Crystal record: Li2AlO2F (P-3m1)

The starting structure is a calculated one from the Open Quantum Materials Database.

How was it computed?
The geometry is from r2SCAN (VASP, 520 eV cutoff) under symmetry constraints. Single-point runs followed with the hybrid HSE06 (VASP).

Computing times, on virtual CPUs of a shared AMD EPYC server
Method | k-points | One run
r2SCAN (VASP) | 11×11×4 | 2 min on 1 CPU
TASK (VASP) | 11×11×4 | 3.3 min on 1 CPU
LAK (VASP) | 11×11×4 | 4.7 min on 1 CPU
HSE06 (VASP) | 6×6×2 | 2 min on 2 CPUs
DSH (VASP) | 6×6×2 | 3.2 min on 2 CPUs
RPA@r2SCAN (VASP) | n/a | 21 min on 8 CPUs
HSE06+BSE (VASP) | 12×12×4 | 11 min on 16 CPUs
One run is the wall time to compute the 6-atom cell from scratch, at fixed geometry with those k-points, plus any analysis of its bands, orbitals and charges, which differs between methods. One run of DSH (VASP) leaves out the run for its permittivity. The time of a method with +BSE in its name includes its semilocal bands and screening, but not the run whose gap it borrows. The RPA's time for a cell covers about twenty starts of its program, on the primitive cell and several k-meshes, which count as one run.

For the thermal conductivity, force constants were fitted to randomly displaced supercells, with k-meshes of their own, for the phonons' Boltzmann equation with three-phonon, four-phonon and isotope scattering. The crystal is perfect, ordered and at its 0 K volume, and conduction and scattering by electrons are left out. With r2SCAN or PBEsol, half of about 90 measured crystals came within a fifth and nine in ten within a factor of 2, not counting the softest and most anharmonic, for which no value is given. Heat that tunnels between modes is added, by Wigner's formula. Where no program gave Born charges under r2SCAN, PBEsol's were used, which in eleven tests changed a value by up to 4%. A learned potential lacks long-range dipole forces, and is typically 10 to 25% from DFT.

Where are the atoms?
{"space_group": "P-3m1 (No. 164)", "abc_angstrom": [2.798, 2.798, 7.01], "angles": [90, 90, 120], "sites": [["Li", "2d", 0.3333, 0.6667, 0.3374], ["O", "2d", 0.6667, 0.3333, 0.1449], ["F", "1b", 0, 0, 0.5], ["Al", "1a", 0, 0, 0]]}

What does the calculation predict?
Property | r2SCAN | HSE06
Band gap (eV) | 7.91 | 8.79
Formation energy (eV/atom) | −3.101 | n/a
Volume per atom (Å³) | 7.92 | n/a
Mean lattice thermal conductivity at 300 K (W/(m K)) | 17.2 | n/a

In r2SCAN the gap is direct; the valence edge is mainly O p; the conduction edge is mainly O s and Al s. The machine-learned potential PET-OMAD-S disagrees on the mean lattice thermal conductivity at 300 K, giving 12.6 W/(m K). The hybrid DSH in the program VASP disagrees on the band gap, giving 11.00 eV. Excitons were added by the Bethe-Salpeter equation (HSE06+BSE, in VASP), on PBEsol bands moved rigidly to the gap of HSE06. In tests, such excitons' binding energies lay up to 35% above those of published calculations. The ions are held still. In a polar crystal their screening weakens the real binding, at times severalfold if it is well under 1 eV. The equation's k-mesh and limited bands can put its refractive index 5% off, or 10% near the absorption edge. HSE06's gap is often 1 to 3 eV too narrow in a wide-gap crystal, and about 1 eV in a thin film, which puts the excitons too low by as much, and an index up to 15% too high. In HSE06+BSE, the lowest direct exciton's binding energy is 0.93 eV, the lowest bright exciton's energy is 7.86 eV and the mean refractive index at 589 nm is 1.70. The binding energy counts from the smallest direct gap, and that exciton is bright.

What is known of its stability?
At 0 K, PBEsol in the program VASP finds no imaginary vibration at the zone centre. The RPA's numerical error is about 5 meV per atom in a crystal with a clear gap and 15 in one without, or at times three times that, so it doesn't resolve smaller differences. In RPA@r2SCAN (VASP), at the r2SCAN geometry, this crystal's formation energy from the elements is −3.088 eV/atom.